Relaxed structures: WSe2

One point defect at a time was put into strained WSe2: W vacancy; Se-on-W antisite; Se interstitial. The perfect cell has 24 atoms. Its lattice was held, and the atoms relaxed.

WSe2 (P63/mmc), under -1.2% of biaxial strain in the (0001) plane, relaxed in PBE+D3(BJ):
{"group": "P6_3/mmc", "cell": {"a": 3.24, "c": 12.848}, "sites": [["Se", "4f", "1/3", "2/3", 0.1177], ["W", "2d", "1/3", "2/3", 0.75]]}

A neutral W vacancy in WSe2 (P63/mmc), under -1.2% of biaxial strain in the (0001) plane, 24-atom cell, spin-polarized, relaxed in PBE+D3(BJ):
{"group": "P-6m2", "cell": {"a": 6.479, "c": 12.848}, "sites": [["Se", "2g", 0, 0, 0.1321], ["Se", "2h", "1/3", "2/3", 0.3701], ["Se", "6n", 0.3243, 0.1621, 0.3701], ["Se", "6n", 0.5, 0.0001, 0.1325], ["W", "1c", "1/3", "2/3", 0], ["W", "3j", 0.3334, 0.1667, 0], ["W", "3k", 0.5023, 0.0046, 0.5]]}

A neutral Se-on-W antisite in WSe2 (P63/mmc), under -1.2% of biaxial strain in the (0001) plane, 24-atom cell, spin-polarized, relaxed in PBE+D3(BJ):
{"group": "Amm2", "cell": {"a": 12.848, "b": 6.479, "c": 11.223}, "sites": [["Se", "2a", 0, 0, 0.3927], ["Se", "4c", 0.1306, 0, 0.1645], ["Se", "4c", 0.131, 0, 0.658], ["Se", "4c", 0.3679, 0, 0.3285], ["Se", "4c", 0.3682, 0, 0.828], ["Se", "8f", 0.1394, 0.2309, 0.912], ["Se", "8f", 0.3674, 0.2495, 0.0785], ["W", "2a", 0, 0, 0.8231], ["W", "2b", 0.5, 0, 0.1617], ["W", "2b", 0.5, 0, 0.661], ["W", "4d", 0, 0.2382, 0.077], ["W", "4e", 0.5, 0.25, 0.412]]}

A neutral Se interstitial in WSe2 (P63/mmc), under -1.2% of biaxial strain in the (0001) plane, 24-atom cell, relaxed in PBE+D3(BJ):
{"group": "P-3m1", "cell": {"a": 6.479, "c": 12.848}, "sites": [["Se", "1b", 0, 0, 0.5], ["Se", "2d", "1/3", "2/3", 0.1004], ["Se", "2d", "1/3", "2/3", 0.3673], ["Se", "6i", 0.1645, 0.329, 0.9002], ["Se", "6i", 0.1709, 0.3418, 0.6408], ["W", "2d", "1/3", "2/3", 0.7754], ["W", "6i", 0.1683, 0.3365, 0.2319]]}
